Computed properties of RhNiCd2 (P4/mmm)

RhNiCd2 was modelled from RhNiZn2 (P4/mmm) by replacing Zn by Cd.

We optimised the atoms and lattice with plane-wave r2SCAN, keeping the symmetry. For comparison we relaxed it with the hybrid HSE06, PBEsol and the machine-learned potential MACE-MPA-0.

Computing times, on virtual CPUs of a shared AMD EPYC server
Method | k-points | One run
r2SCAN | 10×10×13 | 46 s on 1 CPU
PBEsol | 10×10×13 | 33 s on 1 CPU
r2SCAN (second run) | 10×10×13 | 28 s on 1 CPU
HSE06 | 8×8×11 | 30 s on 6 CPUs
MACE-MPA-0 | n/a | under 1 s on 1 CPU
One run is the wall time to compute the 4-atom cell from scratch, at fixed geometry with those k-points, plus any analysis of its bands, orbitals and charges, which differs between methods.

The properties listed below are for a state with no moment on Ni. HSE06 tends to make a metal's bands too wide and its moments too large, so a GGA is often nearer to measurement. The density of states is a broadened average over interpolated bands, and can be 20% or more from the value at the Fermi level itself.

The crystal is tetragonal (P4/mmm). Its primitive cell in extended XYZ format, in Å:
4
Lattice="4.3906 0 0 0 4.3906 0 0 0 3.2243" pbc="T T T"
Ni 0 0 0
Cd 0 2.195 1.612
Cd 2.195 0 1.612
Rh 2.195 2.195 0

At 0 K, r2SCAN finds no imaginary vibration at the zone centre, though MACE-MPA-0 finds it unstable, with imaginary vibration in a supercell of 32 atoms (down to 40i cm⁻¹).

Property | Method and value
Formation energy (eV/atom) | r2SCAN gives −0.041, HSE06 gives −0.119, PBEsol gives −0.030, MACE-MPA-0 gives −0.016
Volume per atom (Å³) | r2SCAN gives 15.54, HSE06 gives 15.62, PBEsol gives 15.23, MACE-MPA-0 gives 16.27
Bulk modulus (GPa) | HSE06 gives 135, PBEsol gives 150, MACE-MPA-0 gives 114
Density of states at E_F (states/eV per atom) | r2SCAN gives 0.37, HSE06 gives 0.23, PBEsol gives 0.37
Shear modulus (GPa) | HSE06 gives 56, PBEsol gives 56, MACE-MPA-0 gives 34
Debye temperature from elasticity (K) | HSE06 gives 312, PBEsol gives 310, MACE-MPA-0 gives 245

It has no band gap in r2SCAN, and the states at the Fermi level are mainly Ni d and Rh d. It has none in HSE06 either.